Relaxed structures: Al2Te3

In Al2Te3, every Te atom was replaced by S or Se. Each began in the structure of Al2Te3, and the atoms and the lattice relaxed within its symmetry.

Al2Te3 (Imm2), relaxed in HSE06 (VASP):
{"group": "Imm2", "cell": {"a": 4.182, "b": 12.658, "c": 6.144}, "sites": [["Al", "4d", 0, 0.3391, 0.9986], ["Te", "2b", 0, 0.5, 0.248], ["Te", "4d", 0, 0.1614, 0.2288]]}

Al2Te3 (Imm2), relaxed in PBEsol (GPAW):
{"group": "Imm2", "cell": {"a": 4.148, "b": 12.489, "c": 6.012}, "sites": [["Al", "4d", 0, 0.3395, 0.9996], ["Te", "2b", 0, 0.5, 0.2639], ["Te", "4d", 0, 0.1552, 0.2198]]}

Al2Te3 (Imm2), relaxed in AM05 (SIESTA):
{"group": "Imm2", "cell": {"a": 4.181, "b": 12.646, "c": 6.123}, "sites": [["Al", "4d", 0, 0.3389, 0.9995], ["Te", "2b", 0, 0.5, 0.2548], ["Te", "4d", 0, 0.1581, 0.2245]]}

Al2S3 (Imm2), relaxed in HSE06 (VASP):
{"group": "Imm2", "cell": {"a": 3.664, "b": 11.152, "c": 5.388}, "sites": [["Al", "4d", 0, 0.1595, 0.996], ["S", "2a", 0, 0, 0.228], ["S", "4d", 0, 0.328, 0.2414]]}

Al2S3 (Imm2), relaxed in PBEsol (GPAW):
{"group": "Imm2", "cell": {"a": 3.645, "b": 11.038, "c": 5.304}, "sites": [["Al", "4d", 0, 0.3412, 0.997], ["S", "2b", 0, 0.5, 0.2433], ["S", "4d", 0, 0.1662, 0.2327]]}

Al2S3 (Imm2), relaxed in AM05 (SIESTA):
{"group": "Imm2", "cell": {"a": 3.654, "b": 11.1, "c": 5.361}, "sites": [["Al", "4d", 0, 0.3407, 0.0027], ["S", "2b", 0, 0.5, 0.7595], ["S", "4d", 0, 0.1667, 0.7662]]}

Al2Se3 (Imm2), relaxed in HSE06 (VASP):
{"group": "Imm2", "cell": {"a": 3.846, "b": 11.66, "c": 5.665}, "sites": [["Al", "4d", 0, 0.3401, 0.9976], ["Se", "2b", 0, 0.5, 0.2392], ["Se", "4d", 0, 0.166, 0.2342]]}

Al2Se3 (Imm2), relaxed in PBEsol (GPAW):
{"group": "Imm2", "cell": {"a": 3.822, "b": 11.534, "c": 5.572}, "sites": [["Al", "4d", 0, 0.3406, 0.9989], ["Se", "2b", 0, 0.5, 0.2545], ["Se", "4d", 0, 0.1598, 0.2253]]}

Al2Se3 (Imm2), relaxed in AM05 (SIESTA):
{"group": "Imm2", "cell": {"a": 3.85, "b": 11.669, "c": 5.67}, "sites": [["Al", "4d", 0, 0.1598, 0.9985], ["Se", "2a", 0, 0, 0.2469], ["Se", "4d", 0, 0.3373, 0.2294]]}
